Relaxed structures: CuNbF6

In CuNbF6, every Cu atom was replaced by Li or Au. Each began in the structure of CuNbF6, and the atoms and the lattice relaxed within its symmetry.

CuNbF6 (Fm-3m), relaxed in HSE06 (VASP):
{"group": "Fm-3m", "cell": {"a": 8.269}, "sites": [["Cu", "4a", 0, 0, 0], ["F", "24e", 0, 0, 0.2704], ["Nb", "4b", 0, 0, 0.5]]}

CuNbF6 (Fm-3m), relaxed in PBEsol (VASP):
{"group": "Fm-3m", "cell": {"a": 8.105}, "sites": [["Cu", "4a", 0, 0, 0], ["F", "24e", 0, 0, 0.2636], ["Nb", "4b", 0, 0, 0.5]]}

CuNbF6 (Fm-3m), relaxed in r2SCAN (VASP):
{"group": "Fm-3m", "cell": {"a": 8.116}, "sites": [["Cu", "4a", 0, 0, 0], ["F", "24e", 0, 0, 0.2636], ["Nb", "4b", 0, 0, 0.5]]}

CuNbF6 (Fm-3m), relaxed in vdW-DF-cx (Quantum ESPRESSO):
{"group": "Fm-3m", "cell": {"a": 8.158}, "sites": [["Cu", "4a", 0, 0, 0], ["F", "24e", 0, 0, 0.2645], ["Nb", "4b", 0, 0, 0.5]]}

CuNbF6 (Fm-3m), relaxed in SCAN+rVV10 (VASP):
{"group": "Fm-3m", "cell": {"a": 8.066}, "sites": [["Cu", "4a", 0, 0, 0], ["F", "24e", 0, 0, 0.2626], ["Nb", "4b", 0, 0, 0.5]]}

CuNbF6 (Fm-3m), relaxed in LAK (VASP):
{"group": "Fm-3m", "cell": {"a": 8.144}, "sites": [["Cu", "4a", 0, 0, 0], ["F", "24e", 0, 0, 0.2629], ["Nb", "4b", 0, 0, 0.5]]}

CuNbF6 (Fm-3m), relaxed in PBE0 (VASP):
{"group": "Fm-3m", "cell": {"a": 8.266}, "sites": [["Cu", "4a", 0, 0, 0], ["F", "24e", 0, 0, 0.2703], ["Nb", "4b", 0, 0, 0.5]]}

CuNbF6 (Fm-3m), relaxed in LDA (SIESTA):
{"group": "Fm-3m", "cell": {"a": 7.991}, "sites": [["Cu", "4a", 0, 0, 0], ["F", "24e", 0, 0, 0.2612], ["Nb", "4b", 0, 0, 0.5]]}

LiNbF6 (Fm-3m), relaxed in PBEsol (VASP):
{"group": "Fm-3m", "cell": {"a": 7.833}, "sites": [["F", "24e", 0, 0, 0.2572], ["Li", "4a", 0, 0, 0], ["Nb", "4b", 0, 0, 0.5]]}

LiNbF6 (Fm-3m), relaxed in r2SCAN (VASP):
{"group": "Fm-3m", "cell": {"a": 7.786}, "sites": [["F", "24e", 0, 0, 0.2554], ["Li", "4a", 0, 0, 0], ["Nb", "4b", 0, 0, 0.5]]}

LiNbF6 (Fm-3m), relaxed in vdW-DF-cx (Quantum ESPRESSO):
{"group": "Fm-3m", "cell": {"a": 7.928}, "sites": [["F", "24e", 0, 0, 0.2592], ["Li", "4a", 0, 0, 0], ["Nb", "4b", 0, 0, 0.5]]}

LiNbF6 (Fm-3m), relaxed in SCAN+rVV10 (VASP):
{"group": "Fm-3m", "cell": {"a": 7.731}, "sites": [["F", "24e", 0, 0, 0.2542], ["Li", "4a", 0, 0, 0], ["Nb", "4b", 0, 0, 0.5]]}

LiNbF6 (Fm-3m), relaxed in LAK (VASP):
{"group": "Fm-3m", "cell": {"a": 7.745}, "sites": [["F", "24e", 0, 0, 0.2529], ["Li", "4a", 0, 0, 0], ["Nb", "4b", 0, 0, 0.5]]}

LiNbF6 (Fm-3m), relaxed in PBE0 (VASP):
{"group": "Fm-3m", "cell": {"a": 7.849}, "sites": [["F", "24e", 0, 0, 0.2586], ["Li", "4a", 0, 0, 0], ["Nb", "4b", 0, 0, 0.5]]}

LiNbF6 (Fm-3m), relaxed in LDA (SIESTA):
{"group": "Fm-3m", "cell": {"a": 7.671}, "sites": [["F", "24e", 0, 0, 0.253], ["Li", "4a", 0, 0, 0], ["Nb", "4b", 0, 0, 0.5]]}

AuNbF6 (Fm-3m), unstable to distortion according to a learned potential, relaxed in PBEsol (VASP):
{"group": "Fm-3m", "cell": {"a": 8.723}, "sites": [["Au", "4a", 0, 0, 0], ["F", "24e", 0, 0, 0.2815], ["Nb", "4b", 0, 0, 0.5]]}

AuNbF6 (Fm-3m), unstable to distortion according to a learned potential, relaxed in r2SCAN (VASP):
{"group": "Fm-3m", "cell": {"a": 8.772}, "sites": [["Au", "4a", 0, 0, 0], ["F", "24e", 0, 0, 0.2824], ["Nb", "4b", 0, 0, 0.5]]}

AuNbF6 (Fm-3m), unstable to distortion according to a learned potential, relaxed in vdW-DF-cx (Quantum ESPRESSO):
{"group": "Fm-3m", "cell": {"a": 8.796}, "sites": [["Au", "4a", 0, 0, 0], ["F", "24e", 0, 0, 0.2827], ["Nb", "4b", 0, 0, 0.5]]}

AuNbF6 (Fm-3m), unstable to distortion according to a learned potential, relaxed in SCAN+rVV10 (VASP):
{"group": "Fm-3m", "cell": {"a": 8.707}, "sites": [["Au", "4a", 0, 0, 0], ["F", "24e", 0, 0, 0.2812], ["Nb", "4b", 0, 0, 0.5]]}

AuNbF6 (Fm-3m), unstable to distortion according to a learned potential, relaxed in LAK (VASP):
{"group": "Fm-3m", "cell": {"a": 8.811}, "sites": [["Au", "4a", 0, 0, 0], ["F", "24e", 0, 0, 0.2822], ["Nb", "4b", 0, 0, 0.5]]}

AuNbF6 (Fm-3m), unstable to distortion according to a learned potential, relaxed in PBE0 (VASP):
{"group": "Fm-3m", "cell": {"a": 8.865}, "sites": [["Au", "4a", 0, 0, 0], ["F", "24e", 0, 0, 0.286], ["Nb", "4b", 0, 0, 0.5]]}

AuNbF6 (Fm-3m), unstable to distortion according to a learned potential, relaxed in LDA (SIESTA):
{"group": "Fm-3m", "cell": {"a": 8.6}, "sites": [["Au", "4a", 0, 0, 0], ["F", "24e", 0, 0, 0.2791], ["Nb", "4b", 0, 0, 0.5]]}
